Relaxed structures: ScMnCo

Biaxial strain was applied to ScMnCo in the (100) plane. Positive strain is tensile. Indices refer to the conventional cell of the ordered crystal (Amm2). On the hexagonal axes of the simpler crystal in which Mn and Co aren't told apart, (100) is of the type {0001}. The atoms and the rest of the lattice relaxed, so that the only stress is the imposed one.

ScMnCo (Amm2), -2% biaxial strain in the (100) plane, spin-polarized, relaxed in PBE (VASP):
{"group": "Amm2", "cell": {"a": 8.363, "b": 4.777, "c": 8.096}, "sites": [["Co", "4c", 0.2515, 0, 0.9963], ["Co", "4e", 0.5, 0.2448, 0.5878], ["Mn", "2a", 0, 0, 0.1677], ["Mn", "2b", 0.5, 0, 0.8386], ["Mn", "4d", 0, 0.2436, 0.4148], ["Sc", "4c", 0.185, 0, 0.6663], ["Sc", "4c", 0.3176, 0, 0.3316]]}

ScMnCo (Amm2), -1% biaxial strain in the (100) plane, spin-polarized, relaxed in PBE (VASP) (doubtful):
{"group": "Amm2", "cell": {"a": 8.305, "b": 4.826, "c": 8.178}, "sites": [["Co", "4c", 0.2512, 0, 0.9963], ["Co", "4e", 0.5, 0.2446, 0.5879], ["Mn", "2a", 0, 0, 0.1672], ["Mn", "2b", 0.5, 0, 0.8391], ["Mn", "4d", 0, 0.2426, 0.4147], ["Sc", "4c", 0.1857, 0, 0.6663], ["Sc", "4c", 0.3171, 0, 0.3317]]}

ScMnCo (Amm2), +1% biaxial strain in the (100) plane, spin-polarized, relaxed in PBE (VASP) (doubtful):
{"group": "Amm2", "cell": {"a": 8.204, "b": 4.923, "c": 8.344}, "sites": [["Co", "4c", 0.2502, 0, 0.996], ["Co", "4e", 0.5, 0.2443, 0.588], ["Mn", "2a", 0, 0, 0.1669], ["Mn", "2b", 0.5, 0, 0.8399], ["Mn", "4d", 0, 0.2419, 0.4149], ["Sc", "4c", 0.1877, 0, 0.666], ["Sc", "4c", 0.3169, 0, 0.3318]]}

ScMnCo (Amm2), +2% biaxial strain in the (100) plane, spin-polarized, relaxed in PBE (VASP) (doubtful):
{"group": "Amm2", "cell": {"a": 8.132, "b": 4.972, "c": 8.426}, "sites": [["Co", "4c", 0.2468, 0, 0.9989], ["Co", "4e", 0.5, 0.2482, 0.5857], ["Mn", "2a", 0, 0, 0.1772], ["Mn", "2b", 0.5, 0, 0.8355], ["Mn", "4d", 0, 0.2482, 0.9127], ["Sc", "4c", 0.1903, 0, 0.6647], ["Sc", "4c", 0.3175, 0, 0.3316]]}

ScMnCo (Amm2), +2% biaxial strain in the (100) plane, other dimensions held, spin-polarized, relaxed in PBE (VASP) (doubtful):
{"group": "Amm2", "cell": {"a": 8.253, "b": 4.972, "c": 8.426}, "sites": [["Co", "4c", 0.2472, 0, 0.9989], ["Co", "4e", 0.5, 0.2483, 0.5854], ["Mn", "2a", 0, 0, 0.1766], ["Mn", "2b", 0.5, 0, 0.8354], ["Mn", "4d", 0, 0.2474, 0.9131], ["Sc", "4c", 0.1899, 0, 0.665], ["Sc", "4c", 0.318, 0, 0.3316]]}
